Relaxed structures: InGa5As6

A uniaxial stress strained InGa5As6 along [0001]. Positive strain is tensile. The atoms and the rest of the lattice relaxed, so that the only stress is the imposed one.

InGa5As6 (P3m1), relaxed in PBE+D3(BJ) (GPAW):
{"group": "P3m1", "cell": {"a": 4.062, "c": 20.176}, "sites": [["As", "1b", "1/3", "2/3", 0.1321], ["As", "1b", "1/3", "2/3", 0.4594], ["As", "1b", "1/3", "2/3", 0.7867], ["As", "1c", "2/3", "1/3", 0.2957], ["As", "1c", "2/3", "1/3", 0.623], ["As", "1c", "2/3", "1/3", 0.9494], ["Ga", "1b", "1/3", "2/3", 0.3364], ["Ga", "1b", "1/3", "2/3", 0.6637], ["Ga", "1c", "2/3", "1/3", 0.1728], ["Ga", "1c", "2/3", "1/3", 0.5], ["Ga", "1c", "2/3", "1/3", 0.8271], ["In", "1b", "1/3", "2/3", 0.0016]]}

InGa5As6 (P3m1), -1% uniaxial strain along [0001], relaxed in PBEsol (our DFT code):
{"group": "P3m1", "cell": {"a": 4.042, "c": 19.843}, "sites": [["As", "1b", "1/3", "2/3", 0.1329], ["As", "1b", "1/3", "2/3", 0.4597], ["As", "1b", "1/3", "2/3", 0.7868], ["As", "1c", "2/3", "1/3", 0.2962], ["As", "1c", "2/3", "1/3", 0.6232], ["As", "1c", "2/3", "1/3", 0.9492], ["Ga", "1b", "1/3", "2/3", 0.3363], ["Ga", "1b", "1/3", "2/3", 0.6633], ["Ga", "1c", "2/3", "1/3", 0.1727], ["Ga", "1c", "2/3", "1/3", 0.4998], ["Ga", "1c", "2/3", "1/3", 0.8266], ["In", "1b", "1/3", "2/3", 0.0011]]}

InGa5As6 (P3m1), -1% uniaxial strain along [0001], relaxed in PBE+D3(BJ) (GPAW):
{"group": "P3m1", "cell": {"a": 4.069, "c": 19.973}, "sites": [["As", "1b", "1/3", "2/3", 0.1323], ["As", "1b", "1/3", "2/3", 0.4596], ["As", "1b", "1/3", "2/3", 0.7871], ["As", "1c", "2/3", "1/3", 0.2959], ["As", "1c", "2/3", "1/3", 0.6233], ["As", "1c", "2/3", "1/3", 0.9498], ["Ga", "1b", "1/3", "2/3", 0.3361], ["Ga", "1b", "1/3", "2/3", 0.6635], ["Ga", "1c", "2/3", "1/3", 0.1724], ["Ga", "1c", "2/3", "1/3", 0.4998], ["Ga", "1c", "2/3", "1/3", 0.827], ["In", "1b", "1/3", "2/3", 0.0011]]}

InGa5As6 (P3m1), -1% uniaxial strain along [0001], relaxed in r2SCAN (our DFT code):
{"group": "P3m1", "cell": {"a": 4.05, "c": 19.866}, "sites": [["As", "1b", "1/3", "2/3", 0.1329], ["As", "1b", "1/3", "2/3", 0.4598], ["As", "1b", "1/3", "2/3", 0.7868], ["As", "1c", "2/3", "1/3", 0.2963], ["As", "1c", "2/3", "1/3", 0.6232], ["As", "1c", "2/3", "1/3", 0.9491], ["Ga", "1b", "1/3", "2/3", 0.3364], ["Ga", "1b", "1/3", "2/3", 0.6634], ["Ga", "1c", "2/3", "1/3", 0.1728], ["Ga", "1c", "2/3", "1/3", 0.4999], ["Ga", "1c", "2/3", "1/3", 0.8266], ["In", "1b", "1/3", "2/3", 0.0009]]}

InGa5As6 (P3m1), -2% uniaxial strain along [0001], relaxed in PBEsol (our DFT code):
{"group": "P3m1", "cell": {"a": 4.05, "c": 19.642}, "sites": [["As", "1b", "1/3", "2/3", 0.1332], ["As", "1b", "1/3", "2/3", 0.46], ["As", "1b", "1/3", "2/3", 0.7871], ["As", "1c", "2/3", "1/3", 0.2965], ["As", "1c", "2/3", "1/3", 0.6235], ["As", "1c", "2/3", "1/3", 0.9496], ["Ga", "1b", "1/3", "2/3", 0.336], ["Ga", "1b", "1/3", "2/3", 0.663], ["Ga", "1c", "2/3", "1/3", 0.1724], ["Ga", "1c", "2/3", "1/3", 0.4995], ["Ga", "1c", "2/3", "1/3", 0.8264], ["In", "1b", "1/3", "2/3", 0.0008]]}

InGa5As6 (P3m1), -2% uniaxial strain along [0001], relaxed in PBE+D3(BJ) (GPAW):
{"group": "P3m1", "cell": {"a": 4.077, "c": 19.771}, "sites": [["As", "1b", "1/3", "2/3", 0.1325], ["As", "1b", "1/3", "2/3", 0.4599], ["As", "1b", "1/3", "2/3", 0.7875], ["As", "1c", "2/3", "1/3", 0.2962], ["As", "1c", "2/3", "1/3", 0.6237], ["As", "1c", "2/3", "1/3", 0.9502], ["Ga", "1b", "1/3", "2/3", 0.3357], ["Ga", "1b", "1/3", "2/3", 0.6633], ["Ga", "1c", "2/3", "1/3", 0.172], ["Ga", "1c", "2/3", "1/3", 0.4995], ["Ga", "1c", "2/3", "1/3", 0.8268], ["In", "1b", "1/3", "2/3", 0.0008]]}

InGa5As6 (P3m1), -2% uniaxial strain along [0001], relaxed in r2SCAN (our DFT code):
{"group": "P3m1", "cell": {"a": 4.058, "c": 19.666}, "sites": [["As", "1b", "1/3", "2/3", 0.1332], ["As", "1b", "1/3", "2/3", 0.46], ["As", "1b", "1/3", "2/3", 0.7871], ["As", "1c", "2/3", "1/3", 0.2965], ["As", "1c", "2/3", "1/3", 0.6235], ["As", "1c", "2/3", "1/3", 0.9494], ["Ga", "1b", "1/3", "2/3", 0.3361], ["Ga", "1b", "1/3", "2/3", 0.6631], ["Ga", "1c", "2/3", "1/3", 0.1725], ["Ga", "1c", "2/3", "1/3", 0.4996], ["Ga", "1c", "2/3", "1/3", 0.8264], ["In", "1b", "1/3", "2/3", 0.0007]]}

InGa5As6 (P3m1), -3% uniaxial strain along [0001], relaxed in PBEsol (our DFT code):
{"group": "P3m1", "cell": {"a": 4.059, "c": 19.442}, "sites": [["As", "1b", "1/3", "2/3", 0.1336], ["As", "1b", "1/3", "2/3", 0.4604], ["As", "1b", "1/3", "2/3", 0.7875], ["As", "1c", "2/3", "1/3", 0.2967], ["As", "1c", "2/3", "1/3", 0.6238], ["As", "1c", "2/3", "1/3", 0.95], ["Ga", "1b", "1/3", "2/3", 0.3356], ["Ga", "1b", "1/3", "2/3", 0.6627], ["Ga", "1c", "2/3", "1/3", 0.1719], ["Ga", "1c", "2/3", "1/3", 0.4991], ["Ga", "1c", "2/3", "1/3", 0.8261], ["In", "1b", "1/3", "2/3", 0.0006]]}

InGa5As6 (P3m1), -3% uniaxial strain along [0001], relaxed in PBE+D3(BJ) (GPAW):
{"group": "P3m1", "cell": {"a": 4.085, "c": 19.57}, "sites": [["As", "1b", "1/3", "2/3", 0.1329], ["As", "1b", "1/3", "2/3", 0.4603], ["As", "1b", "1/3", "2/3", 0.7879], ["As", "1c", "2/3", "1/3", 0.2964], ["As", "1c", "2/3", "1/3", 0.624], ["As", "1c", "2/3", "1/3", 0.9506], ["Ga", "1b", "1/3", "2/3", 0.3354], ["Ga", "1b", "1/3", "2/3", 0.6629], ["Ga", "1c", "2/3", "1/3", 0.1715], ["Ga", "1c", "2/3", "1/3", 0.4991], ["Ga", "1c", "2/3", "1/3", 0.8265], ["In", "1b", "1/3", "2/3", 0.0005]]}

InGa5As6 (P3m1), -3% uniaxial strain along [0001], relaxed in r2SCAN (our DFT code):
{"group": "P3m1", "cell": {"a": 4.066, "c": 19.465}, "sites": [["As", "1b", "1/3", "2/3", 0.1335], ["As", "1b", "1/3", "2/3", 0.4603], ["As", "1b", "1/3", "2/3", 0.7874], ["As", "1c", "2/3", "1/3", 0.2967], ["As", "1c", "2/3", "1/3", 0.6238], ["As", "1c", "2/3", "1/3", 0.9498], ["Ga", "1b", "1/3", "2/3", 0.3357], ["Ga", "1b", "1/3", "2/3", 0.6628], ["Ga", "1c", "2/3", "1/3", 0.1721], ["Ga", "1c", "2/3", "1/3", 0.4993], ["Ga", "1c", "2/3", "1/3", 0.8261], ["In", "1b", "1/3", "2/3", 0.0004]]}

InGa5As6 (P3m1), -3% uniaxial strain along [0001], other dimensions held, relaxed in PBEsol (our DFT code):
{"group": "P3m1", "cell": {"a": 4.036, "c": 19.442}, "sites": [["As", "1b", "1/3", "2/3", 0.1335], ["As", "1b", "1/3", "2/3", 0.4602], ["As", "1b", "1/3", "2/3", 0.7873], ["As", "1c", "2/3", "1/3", 0.2967], ["As", "1c", "2/3", "1/3", 0.6237], ["As", "1c", "2/3", "1/3", 0.9497], ["Ga", "1b", "1/3", "2/3", 0.3357], ["Ga", "1b", "1/3", "2/3", 0.6628], ["Ga", "1c", "2/3", "1/3", 0.1722], ["Ga", "1c", "2/3", "1/3", 0.4993], ["Ga", "1c", "2/3", "1/3", 0.8261], ["In", "1b", "1/3", "2/3", 0.0008]]}

InGa5As6 (P3m1), -3% uniaxial strain along [0001], other dimensions held, relaxed in PBE+D3(BJ) (GPAW):
{"group": "P3m1", "cell": {"a": 4.062, "c": 19.57}, "sites": [["As", "1b", "1/3", "2/3", 0.1328], ["As", "1b", "1/3", "2/3", 0.4601], ["As", "1b", "1/3", "2/3", 0.7877], ["As", "1c", "2/3", "1/3", 0.2964], ["As", "1c", "2/3", "1/3", 0.6238], ["As", "1c", "2/3", "1/3", 0.9504], ["Ga", "1b", "1/3", "2/3", 0.3355], ["Ga", "1b", "1/3", "2/3", 0.663], ["Ga", "1c", "2/3", "1/3", 0.1717], ["Ga", "1c", "2/3", "1/3", 0.4993], ["Ga", "1c", "2/3", "1/3", 0.8265], ["In", "1b", "1/3", "2/3", 0.0007]]}

InGa5As6 (P3m1), -3% uniaxial strain along [0001], other dimensions held, relaxed in r2SCAN (our DFT code):
{"group": "P3m1", "cell": {"a": 4.043, "c": 19.465}, "sites": [["As", "1b", "1/3", "2/3", 0.1334], ["As", "1b", "1/3", "2/3", 0.4602], ["As", "1b", "1/3", "2/3", 0.7873], ["As", "1c", "2/3", "1/3", 0.2967], ["As", "1c", "2/3", "1/3", 0.6237], ["As", "1c", "2/3", "1/3", 0.9496], ["Ga", "1b", "1/3", "2/3", 0.3359], ["Ga", "1b", "1/3", "2/3", 0.6629], ["Ga", "1c", "2/3", "1/3", 0.1723], ["Ga", "1c", "2/3", "1/3", 0.4994], ["Ga", "1c", "2/3", "1/3", 0.8261], ["In", "1b", "1/3", "2/3", 0.0006]]}
